Fe5B3O9F (Cm)

The starting structure is that of Cd5B3O9F (Cm), with Cd replaced by Fe.

Method
VASP relaxed the atoms and the lattice in PBE+U, with PBE PAW potentials (B, O, F, Fe_pv), a 520 eV cutoff, Gaussian smearing of 0.05 eV, U = 5.3 eV on Fe d and 3×3×7 k-points along the computed cell's own vectors. r2SCAN was run once at that geometry, with no U, from the same starting spins. The spins are collinear and spin–orbit coupling is left out, so no moment has an orbital part. An atom's moment is the part within a sphere round it, so the atoms' moments needn't add up to the cell's. In a test, such moments on V to Ni lay typically 0.2 to 0.4 μB from measured ordered moments. In a test, a search of spin orders like the one below ended with antiparallel spins for three in four known antiferromagnets, and with parallel ones for seven in eight ferromagnets.

Computing times, on virtual CPUs of a shared Intel Xeon server
Method | k-points | Work | Runs | Total CPU time
PBE+U (VASP) | 3×3×7 | 1 cell of 18 atoms, relaxed | 10 | 25 h
r2SCAN (VASP) | 3×3×7 | 1 cell of 18 atoms, fixed geometry | 1 | 1.9 h
A total includes any relaxation, mostly from another method's geometry, and further runs for band edges, spin states, other properties or references, whose cells and meshes can differ.

The PBE+U formation energy is against the pure elements, each relaxed by the same method but with no U on Fe. It includes the fitted corrections of Wang et al. (2021) that the Materials Project uses: −0.687 eV for each O, −0.462 eV for each F and −2.256 eV for each Fe. In a test on known compounds, such values lay typically 0.05 eV per atom from measured enthalpies, and over 0.18 in one case of ten. It doesn't show whether the crystal is stable against other compounds.

Structure
The crystal is monoclinic, Cm (No. 8), with a = 7.802 Å, b = 15.573 Å, c = 3.208 Å, β = 100.2°. These and the sites are of the conventional cell, and the computed one has 18 atoms.

Element | Site | Position | Spin moment in PBE+U (μB) | Spin moment in r2SCAN (μB)
B | 4b | 0.3463, 0.3032, 0.1738 | 0.00 | 0.00
B | 2a | 0.4002, 0, 0.5214 | 0.00 | 0.00
O | 4b | 0.3415, 0.2211, 0.0039 | 0.02 | 0.03
O | 4b | 0.3116, 0.0772, 0.4806 | −0.01 | −0.02
O | 4b | 0.2004, 0.3561, 0.1256 | 0.04 | 0.09
O | 2a | 0.5788, 0, 0.6070 | 0.05 | 0.08
O | 4b | 0.0054, 0.1704, 0.3968 | −0.02 | −0.05
F | 2a | 0.9543, 0, 0.8178 | 0.00 | 0.00
Fe | 2a | 0.7499, 0, 0.1892 | 3.76 | 3.66
Fe | 4b | 0.1487, 0.1192, 0.9286 | −3.76 | −3.69
Fe | 4b | 0.0182, 0.3263, 0.5710 | 3.76 | 3.63

Results
Net spin moment of the 18-atom cell: PBE+U gives 4.00 μB, r2SCAN gives 3.90 μB
Formation energy: PBE+U gives −2.172 eV/atom
Volume: PBE+U gives 10.66 Å³ per atom

In PBE+U the state given has antiparallel spins that don't cancel, and a gap at the computed k-points. Its spins started with sizes of 5 μB on Fe. The crystal was first relaxed from a start with parallel spins, and two other patterns of signs were then tried at that geometry. The lower lay 3 meV per atom of Fe below the first state, so it was relaxed in its turn and is the one given. The first had parallel spins, with a net moment of 20.00 μB for this cell. So small a difference leaves the true order open. The relaxation kept the symmetry of the atoms and their starting spins. Any distortions of under 0.02 Å were then averaged out.